Relaxed structures: Cu3AsS4

In Cu3AsS4, one Cu atom in 12 was replaced by Ga or Sn. All runs used one cell of 32 atoms, in which the atoms and the lattice relaxed.

Ga substituting for Cu in Cu3AsS4 (P-43m), 1 in 12, relaxed in r2SCAN:
{"group": "I-42m", "cell": {"a": 10.615, "c": 10.602}, "sites": [["As", "8i", 0.2472, 0.2472, 0.4926], ["Cu", "2b", 0, 0, 0.5], ["Cu", "4c", 0, 0.5, 0], ["Cu", "16j", 0.0083, 0.2498, 0.75], ["Ga", "2a", 0, 0, 0], ["S", "8i", 0.1176, 0.1176, 0.1365], ["S", "8i", 0.1249, 0.1249, 0.6203], ["S", "16j", 0.1191, 0.3743, 0.3704]]}

Ga substituting for Cu in Cu3AsS4 (P-43m), 1 in 12, relaxed in PBEsol:
{"group": "I-42m", "cell": {"a": 10.542, "c": 10.514}, "sites": [["As", "8i", 0.2473, 0.2473, 0.4931], ["Cu", "2b", 0, 0, 0.5], ["Cu", "4c", 0, 0.5, 0], ["Cu", "16j", 0.0076, 0.2502, 0.7499], ["Ga", "2a", 0, 0, 0], ["S", "8i", 0.119, 0.119, 0.1373], ["S", "8i", 0.123, 0.123, 0.623], ["S", "16j", 0.1176, 0.3764, 0.3693]]}

Ga substituting for Cu in Cu3AsS4 (P-43m), 1 in 12, relaxed in r2SCAN+SOC:
{"group": "I-42m", "cell": {"a": 10.61, "c": 10.602}, "sites": [["As", "8i", 0.2471, 0.2471, 0.4924], ["Cu", "2b", 0, 0, 0.5], ["Cu", "4c", 0, 0.5, 0], ["Cu", "16j", 0.008, 0.2498, 0.75], ["Ga", "2a", 0, 0, 0], ["S", "8i", 0.1179, 0.1179, 0.1362], ["S", "8i", 0.1248, 0.1248, 0.6206], ["S", "16j", 0.1192, 0.3745, 0.3704]]}

Ga substituting for Cu in Cu3AsS4 (P-43m), 1 in 12, relaxed in HSE06:
{"group": "I-42m", "cell": {"a": 10.645, "c": 10.661}, "sites": [["As", "8i", 0.247, 0.247, 0.9935], ["Cu", "2a", 0, 0, 0], ["Cu", "4c", 0, 0.5, 0], ["Cu", "16j", 0.006, 0.2494, 0.2495], ["Ga", "2b", 0, 0, 0.5], ["S", "8i", 0.1213, 0.1213, 0.629], ["S", "8i", 0.127, 0.127, 0.1192], ["S", "16j", 0.1242, 0.3717, 0.8739]]}

Sn substituting for Cu in Cu3AsS4 (P-43m), 1 in 12, relaxed in r2SCAN:
{"group": "I-42m", "cell": {"a": 10.685, "c": 10.749}, "sites": [["As", "8i", 0.2474, 0.2474, 0.9893], ["Cu", "2a", 0, 0, 0], ["Cu", "4c", 0, 0.5, 0], ["Cu", "16j", 0.0148, 0.2521, 0.2458], ["S", "8i", 0.1173, 0.1173, 0.6534], ["S", "8i", 0.1261, 0.1261, 0.1142], ["S", "16j", 0.1168, 0.3736, 0.8694], ["Sn", "2b", 0, 0, 0.5]]}

Sn substituting for Cu in Cu3AsS4 (P-43m), 1 in 12, relaxed in PBEsol:
{"group": "I-42m", "cell": {"a": 10.603, "c": 10.646}, "sites": [["As", "8i", 0.2474, 0.2474, 0.9905], ["Cu", "2a", 0, 0, 0], ["Cu", "4c", 0, 0.5, 0], ["Cu", "16j", 0.013, 0.2523, 0.2459], ["S", "8i", 0.1205, 0.1205, 0.6529], ["S", "8i", 0.1242, 0.1242, 0.1178], ["S", "16j", 0.1159, 0.3763, 0.8688], ["Sn", "2b", 0, 0, 0.5]]}

Sn substituting for Cu in Cu3AsS4 (P-43m), 1 in 12, relaxed in r2SCAN+SOC:
{"group": "I-42m", "cell": {"a": 10.685, "c": 10.739}, "sites": [["As", "8i", 0.247, 0.247, 0.9893], ["Cu", "2a", 0, 0, 0], ["Cu", "4c", 0, 0.5, 0], ["Cu", "16j", 0.0143, 0.2521, 0.2458], ["S", "8i", 0.1178, 0.1178, 0.6527], ["S", "8i", 0.1261, 0.1261, 0.1146], ["S", "16j", 0.1169, 0.3739, 0.8694], ["Sn", "2b", 0, 0, 0.5]]}

Sn substituting for Cu in Cu3AsS4 (P-43m), 1 in 12, relaxed in HSE06:
{"group": "I-42m", "cell": {"a": 10.782, "c": 10.69}, "sites": [["As", "8i", 0.2434, 0.2434, 0.4918], ["Cu", "2b", 0, 0, 0.5], ["Cu", "4c", 0, 0.5, 0], ["Cu", "16j", 0.0118, 0.2512, 0.7483], ["S", "8i", 0.1223, 0.1223, 0.1408], ["S", "8i", 0.1252, 0.1252, 0.6168], ["S", "16j", 0.1221, 0.3697, 0.3729], ["Sn", "2a", 0, 0, 0]]}
